Y2Pt2NiPdIn2 (P3m1)

This crystal was modelled from YPtPdIn (P63mc) by making a 1 + 1 superlattice of Pd and Ni (0001) planes.

Structure relaxed by r2SCAN in the program VASP. Also run on that structure: the hybrid HSE06 (VASP). Relaxed separately: PBEsol (GPAW) and the machine-learned potential MACE-MPA-0.

Computing times, on virtual CPUs of a shared AMD EPYC server
Method | k-points | One run
r2SCAN (VASP) | 9×9×4 | not given
r2SCAN (GPAW) | 9×9×4 | 6.8 min on 8 CPUs
PBEsol (GPAW) | 9×9×4 | 2.6 min on 8 CPUs
TPSS (VASP) | 9×9×4 | not given
HSE06 (VASP) | 8×8×4 | not given
MN12-SX (VASP) | 8×8×4 | not given
MACE-MPA-0 | n/a | under 1 s on 1 CPU
One run is the wall time to compute the 8-atom cell from scratch, at fixed geometry with those k-points, plus any analysis of its bands, orbitals and charges, which differs between methods. HSE06 (VASP) takes its exact exchange from every second k-point along each axis. MN12-SX (VASP) takes its exact exchange from every second k-point along each axis.

The properties listed below are for a state with no moment on Ni. HSE06 tends to make a metal's bands too wide and its moments too large, so a GGA is often nearer to measurement. The density of states is a broadened average over interpolated bands, and can be 20% or more from the value at the Fermi level itself.

Method | Formation energy (eV/atom) | Volume per atom (Å³) | Bulk modulus (GPa) | Density of states within 0.4 eV of E_F (states/eV per atom)
r2SCAN | −0.883 | 19.63 | n/a | 0.55
HSE06 | n/a | n/a | n/a | 0.46
PBEsol | −0.808 | 19.09 | n/a | 0.57
MACE-MPA-0 | −0.796 | 20.15 | 103 | n/a

It has no band gap in r2SCAN. It has none in HSE06 or MN12-SX either.

At 0 K, MACE-MPA-0 finds no imaginary vibration in a supercell of 64 atoms.

The crystal is trigonal (P3m1). Its primitive cell in fractional coordinates:
a, b, c = 4.521, 4.521, 8.872 Å; α, β, γ = 90°, 90°, 120°
Y 0.3333 0.6667 0.0046
Y 0.6667 0.3333 0.4942
Ni 0.3333 0.6667 0.3324
Pd 0.6667 0.3333 0.8364
In 0 0 0.2564
In 0 0 0.7446
Pt 0.3333 0.6667 0.6477
Pt 0.6667 0.3333 0.1648